Relaxed structures: TiTa4NbC6

In TiTa4NbC6, one Nb atom in 4 was replaced by Mn or Sn. All runs used one cell of 48 atoms, in which the atoms and the lattice relaxed.

Mn substituting for Nb in TiTa4NbC6 (Pmm2), 1 in 4, spin-polarized, relaxed in r2SCAN:
{"group": "Fmm2", "cell": {"a": 8.873, "b": 12.56, "c": 18.848}, "sites": [["C", "8b", 0.25, 0.25, 0.0004], ["C", "8b", 0.25, 0.25, 0.1665], ["C", "8b", 0.25, 0.25, 0.333], ["C", "8c", 0, 0.1239, 0.9159], ["C", "8c", 0, 0.1244, 0.5855], ["C", "8c", 0, 0.1245, 0.0848], ["C", "8c", 0, 0.1247, 0.2483], ["C", "8c", 0, 0.1248, 0.416], ["C", "8c", 0, 0.1252, 0.7487], ["C", "8d", 0.2449, 0, 0.0001], ["C", "8d", 0.2498, 0, 0.1665], ["C", "8d", 0.2499, 0, 0.833], ["Mn", "4a", 0, 0, 0.0033], ["Nb", "4a", 0, 0, 0.5005], ["Nb", "8c", 0, 0.2499, 0.0007], ["Ta", "4a", 0, 0, 0.3332], ["Ta", "4a", 0, 0, 0.8327], ["Ta", "8c", 0, 0.2471, 0.3323], ["Ta", "16e", 0.2481, 0.125, 0.0842], ["Ta", "16e", 0.2482, 0.1247, 0.9174], ["Ta", "16e", 0.2496, 0.1253, 0.2484], ["Ti", "4a", 0, 0, 0.1665], ["Ti", "4a", 0, 0, 0.6659], ["Ti", "8c", 0, 0.2478, 0.6672]]}

Mn substituting for Nb in TiTa4NbC6 (Pmm2), 1 in 4, spin-polarized, relaxed in PBEsol:
{"group": "Fmm2", "cell": {"a": 8.82, "b": 12.466, "c": 18.706}, "sites": [["C", "8b", 0.25, 0.25, 0.1668], ["C", "8b", 0.25, 0.25, 0.3337], ["C", "8b", 0.25, 0.25, 0.4995], ["C", "8c", 0, 0.1211, 0.0818], ["C", "8c", 0, 0.1212, 0.9168], ["C", "8c", 0, 0.1248, 0.4144], ["C", "8c", 0, 0.1251, 0.5838], ["C", "8c", 0, 0.1251, 0.7518], ["C", "8c", 0, 0.1253, 0.2517], ["C", "8d", 0.2429, 0, 0.9998], ["C", "8d", 0.2495, 0, 0.8336], ["C", "8d", 0.2497, 0, 0.1669], ["Mn", "4a", 0, 0, 0.9978], ["Nb", "4a", 0, 0, 0.4993], ["Nb", "8c", 0, 0.2497, 0.9993], ["Ta", "4a", 0, 0, 0.1675], ["Ta", "4a", 0, 0, 0.6669], ["Ta", "8c", 0, 0.2485, 0.6674], ["Ta", "16e", 0.2485, 0.1248, 0.9161], ["Ta", "16e", 0.2491, 0.1248, 0.0825], ["Ta", "16e", 0.2498, 0.1253, 0.7514], ["Ti", "4a", 0, 0, 0.3339], ["Ti", "4a", 0, 0, 0.8337], ["Ti", "8c", 0, 0.2488, 0.3331]]}

Sn substituting for Nb in TiTa4NbC6 (Pmm2), 1 in 4, relaxed in r2SCAN:
{"group": "Fmm2", "cell": {"a": 8.924, "b": 12.597, "c": 18.895}, "sites": [["C", "8b", 0.25, 0.25, 0.1673], ["C", "8b", 0.25, 0.25, 0.3332], ["C", "8b", 0.25, 0.25, 0.4996], ["C", "8c", 0, 0.1245, 0.7518], ["C", "8c", 0, 0.1248, 0.4139], ["C", "8c", 0, 0.1248, 0.5845], ["C", "8c", 0, 0.1251, 0.2509], ["C", "8c", 0, 0.1253, 0.0852], ["C", "8c", 0, 0.1272, 0.9136], ["C", "8d", 0.2494, 0, 0.1671], ["C", "8d", 0.2496, 0, 0.8335], ["C", "8d", 0.2498, 0, 0.5001], ["Nb", "4a", 0, 0, 0.4997], ["Nb", "8c", 0, 0.2466, 0.4993], ["Sn", "4a", 0, 0, 0.997], ["Ta", "4a", 0, 0, 0.1696], ["Ta", "4a", 0, 0, 0.6667], ["Ta", "8c", 0, 0.2475, 0.6679], ["Ta", "16e", 0.2458, 0.1265, 0.5839], ["Ta", "16e", 0.2464, 0.1266, 0.4146], ["Ta", "16e", 0.2498, 0.1256, 0.7515], ["Ti", "4a", 0, 0, 0.334], ["Ti", "4a", 0, 0, 0.8314], ["Ti", "8c", 0, 0.2478, 0.3326]]}

Sn substituting for Nb in TiTa4NbC6 (Pmm2), 1 in 4, relaxed in PBEsol:
{"group": "Fmm2", "cell": {"a": 8.873, "b": 12.53, "c": 18.787}, "sites": [["C", "8b", 0.25, 0.25, 0.1674], ["C", "8b", 0.25, 0.25, 0.3332], ["C", "8b", 0.25, 0.25, 0.4996], ["C", "8c", 0, 0.1245, 0.752], ["C", "8c", 0, 0.1246, 0.4139], ["C", "8c", 0, 0.1247, 0.5842], ["C", "8c", 0, 0.1252, 0.2512], ["C", "8c", 0, 0.1256, 0.0851], ["C", "8c", 0, 0.1277, 0.9133], ["C", "8d", 0.2492, 0, 0.5001], ["C", "8d", 0.2495, 0, 0.1671], ["C", "8d", 0.2496, 0, 0.8335], ["Nb", "4a", 0, 0, 0.4995], ["Nb", "8c", 0, 0.2469, 0.4992], ["Sn", "4a", 0, 0, 0.9968], ["Ta", "4a", 0, 0, 0.1696], ["Ta", "4a", 0, 0, 0.667], ["Ta", "8c", 0, 0.2476, 0.6681], ["Ta", "16e", 0.2464, 0.1264, 0.584], ["Ta", "16e", 0.2465, 0.1265, 0.4147], ["Ta", "16e", 0.2497, 0.1255, 0.7514], ["Ti", "4a", 0, 0, 0.3339], ["Ti", "4a", 0, 0, 0.8314], ["Ti", "8c", 0, 0.2476, 0.3326]]}

Sn substituting for Nb in TiTa4NbC6 (Pmm2), 1 in 4, relaxed in HSE06:
{"group": "Fmm2", "cell": {"a": 8.891, "b": 12.545, "c": 18.819}, "sites": [["C", "8b", 0.25, 0.25, 0.1673], ["C", "8b", 0.25, 0.25, 0.3333], ["C", "8b", 0.25, 0.25, 0.4996], ["C", "8c", 0, 0.1244, 0.7522], ["C", "8c", 0, 0.1248, 0.4137], ["C", "8c", 0, 0.1249, 0.5842], ["C", "8c", 0, 0.1252, 0.2513], ["C", "8c", 0, 0.1254, 0.085], ["C", "8c", 0, 0.1273, 0.9134], ["C", "8d", 0.2495, 0, 0.1671], ["C", "8d", 0.2497, 0, 0.8335], ["C", "8d", 0.2498, 0, 0.5001], ["Nb", "4a", 0, 0, 0.4997], ["Nb", "8c", 0, 0.2465, 0.4995], ["Sn", "4a", 0, 0, 0.9969], ["Ta", "4a", 0, 0, 0.1695], ["Ta", "4a", 0, 0, 0.6664], ["Ta", "8c", 0, 0.2474, 0.6678], ["Ta", "16e", 0.2464, 0.1265, 0.4149], ["Ta", "16e", 0.2464, 0.1265, 0.5838], ["Ta", "16e", 0.2498, 0.1256, 0.7514], ["Ti", "4a", 0, 0, 0.3342], ["Ti", "4a", 0, 0, 0.8316], ["Ti", "8c", 0, 0.2477, 0.3327]]}
